Relaxed structures: MgAl2S4

Biaxial strain was applied to MgAl2S4 in the (001) plane. Positive strain is tensile. The atoms and the rest of the lattice relaxed, so that the only stress is the imposed one.

MgAl2S4 (Fd-3m), -0.5% biaxial strain in the (001) plane, relaxed in PBEsol (GPAW):
{"group": "I4_1/amd", "origin": 2, "cell": {"a": 7.15, "c": 10.23}, "sites": [["Al", "8c", 0, 0, 0], ["Mg", "4b", 0, 0.25, 0.375], ["S", "16h", 0, 0.0227, 0.763]]}

MgAl2S4 (Fd-3m), +0.5% biaxial strain in the (001) plane, relaxed in PBEsol (GPAW):
{"group": "I4_1/amd", "origin": 2, "cell": {"a": 7.222, "c": 10.094}, "sites": [["Al", "8c", 0, 0, 0], ["Mg", "4b", 0, 0.25, 0.375], ["S", "16h", 0, 0.025, 0.7609]]}

MgAl2S4 (Fd-3m), +1% biaxial strain in the (001) plane, relaxed in PBEsol (GPAW):
{"group": "I4_1/amd", "origin": 2, "cell": {"a": 7.258, "c": 10.025}, "sites": [["Al", "8c", 0, 0, 0], ["Mg", "4b", 0, 0.25, 0.375], ["S", "16h", 0, 0.0262, 0.7598]]}

MgAl2S4 (Fd-3m), +1% biaxial strain in the (001) plane, other dimensions held, relaxed in PBEsol (GPAW):
{"group": "I4_1/amd", "origin": 2, "cell": {"a": 7.258, "c": 10.162}, "sites": [["Al", "8c", 0, 0, 0], ["Mg", "4b", 0, 0.25, 0.375], ["S", "16h", 0, 0.0252, 0.7613]]}
